Crystal record: Ag6Mn2O7 (P2/c)

The starting structure is that of Na6Ti2O7 (P2/c), with Ti replaced by Mn, and Na replaced by Ag.

Method
VASP relaxed the atoms and the lattice in PBE+U, with PBE PAW potentials (O, Mn_pv, Ag), a 520 eV cutoff, Gaussian smearing of 0.05 eV, U = 3.9 eV on Mn d and 3×4×2 k-points along the computed cell's own vectors. r2SCAN was run once at that geometry, with no U, from the same starting spins. The spins are collinear and spin–orbit coupling is left out, so no moment has an orbital part. An atom's moment is the part within a sphere round it, so the atoms' moments needn't add up to the cell's. In a test, such moments on V to Ni lay typically 0.2 to 0.4 μB from measured ordered moments. In a test, a search of spin orders like the one below ended with antiparallel spins for three in four known antiferromagnets, and with parallel ones for seven in eight ferromagnets.

Computing times, on virtual CPUs of a shared server
Method | k-points | Work | Runs | Total CPU time
PBE+U (VASP) | 3×4×2 | 1 cell of 30 atoms, relaxed | 18 | 13 h
r2SCAN (VASP) | 3×4×2 | 1 cell of 30 atoms, fixed geometry | 1 | 1.7 h
A total includes any relaxation, mostly from another method's geometry, and further runs for band edges, spin states, other properties or references, whose cells and meshes can differ.

In a metal, r2SCAN tends to overstate moments. The PBE+U formation energy is against the pure elements, each relaxed by the same method but with no U on Mn. It includes the fitted corrections of Wang et al. (2021) that the Materials Project uses: −0.687 eV for each O and −1.668 eV for each Mn. In a test on known compounds, such values lay typically 0.05 eV per atom from measured enthalpies, and over 0.18 in one case of ten. It doesn't show whether the crystal is stable against other compounds.

Results
Net spin moment of the 30-atom cell: PBE+U gives 12.00 μB, r2SCAN gives 12.00 μB
Formation energy: PBE+U gives −0.745 eV/atom
Volume: PBE+U gives 15.00 Å³ per atom

In PBE+U the state given has parallel spins, and no gap or one of under 0.1 eV. Its spins started with sizes of 5 μB on Mn. The crystal was first relaxed from a start with parallel spins, and two other patterns of signs were then tried at that geometry. The first state is the one given. The nearest other had antiparallel spins that cancel, and lay 66 meV per atom of Mn above it. An order that wasn't tried may lie lower. The relaxation kept the symmetry of the atoms and their starting spins. Any distortions of under 0.02 Å were then averaged out.

Structure
The crystal is monoclinic, P2/c (No. 13), with a = 8.188 Å, b = 5.573 Å, c = 10.781 Å, β = 113.8°. These and the sites are of the conventional cell, and the computed one has 30 atoms.

Element | Site | Position | Spin moment in PBE+U (μB) | Spin moment in r2SCAN (μB)
O | 4g | 0.2920, 0.1820, 0.0519 | −0.15 | −0.07
O | 4g | 0.3752, 0.1554, 0.8169 | −0.18 | −0.09
O | 4g | 0.1780, 0.3762, 0.3969 | −0.07 | −0.01
O | 2e | 0, 0.1716, 3/4 | −0.17 | −0.08
Mn | 4g | 0.2140, 0.7078, 0.3734 | 3.55 | 3.12
Ag | 4g | 0.2930, 0.7412, 0.1096 | −0.09 | −0.04
Ag | 4g | 0.5834, 0.2482, 0.1433 | −0.07 | −0.03
Ag | 4g | 0.0758, 0.2637, 0.1071 | −0.02 | 0.00